Crystal record: CoOs3Ga (Cm)

This crystal was built from Fe4Al (I4/m) by replacing Fe by Os, then replacing Al by Ga, then replacing 25% of the Os by Co in an ordered pattern.

Method
PBEsol: plane-wave DFT (VASP), gave the structure
MACE-MPA-0: machine-learned potential, relaxed for itself
r2SCAN: meta-GGA DFT (GPAW), relaxed for itself
optPBE-vdW: plane-wave DFT (VASP), relaxed for itself

Computing times, on virtual CPUs of a shared Intel Xeon server
Method | k-points | One run
PBEsol (VASP) | 10×10×10 | not given
optPBE-vdW (VASP) | 10×10×10 | not given
r2SCAN (GPAW) | 10×10×10 | 6.2 min on 8 CPUs
MACE-MPA-0 | n/a | under 1 s on 1 CPU
PBEsol+DMFT (w2dynamics) | 10×10×10 | not given
One run is the wall time to compute the 5-atom cell from scratch, at fixed geometry with those k-points, plus any analysis of its bands, orbitals and charges, which differs between methods. DMFT's k-points and times are for primitive cells, which can have fewer atoms, and one run covers its bands and all the iterations of its loop.

The properties listed below are for a state with no moment on Co. optPBE-vdW is a nonlocal van der Waals functional whose exchange was fitted to molecular dimers. The density of states is a broadened average over interpolated bands, and can be 20% or more from the value at the Fermi level itself.

Structure
Monoclinic, Cm (No. 8), with a = 8.357 Å, b = 3.734 Å, c = 5.839 Å, β = 133.4°
Ga 2a (0.007, 0, 0.015)
Co 2a (0.589, 0, 0.388)
Os 2a (0.403, 0, 0.606), 2a (0.811, 0, 0.205), 2a (0.191, 0, 0.786)

Properties
Formation energy (eV/atom): PBEsol gives 0.151, MACE-MPA-0 gives 0.154, r2SCAN gives 0.206, optPBE-vdW gives 0.159
Volume per atom (Å³): PBEsol gives 13.23, MACE-MPA-0 gives 13.44, r2SCAN gives 13.34, optPBE-vdW gives 13.81
Bulk modulus (GPa): MACE-MPA-0 gives 239
Density of states within 0.4 eV of E_F (states/eV per atom): PBEsol gives 1.03, r2SCAN gives 0.96, optPBE-vdW gives 1.09

It has no band gap in PBEsol, and the states at the Fermi level are mainly Os d and Co d. Dynamical mean-field theory (PBEsol+DMFT in w2dynamics; U = 7.3 eV and J = 0.88 eV on Co d) describes the paramagnet at 600 K. Such results depend on U and J. The paramagnet is a Fermi liquid. It has a mass enhancement of 1.2 and no large unscreened d moment.

Stability
At 0 K, MACE-MPA-0 finds no imaginary vibration in a supercell of 40 atoms. In PBEsol it is unstable against its elements.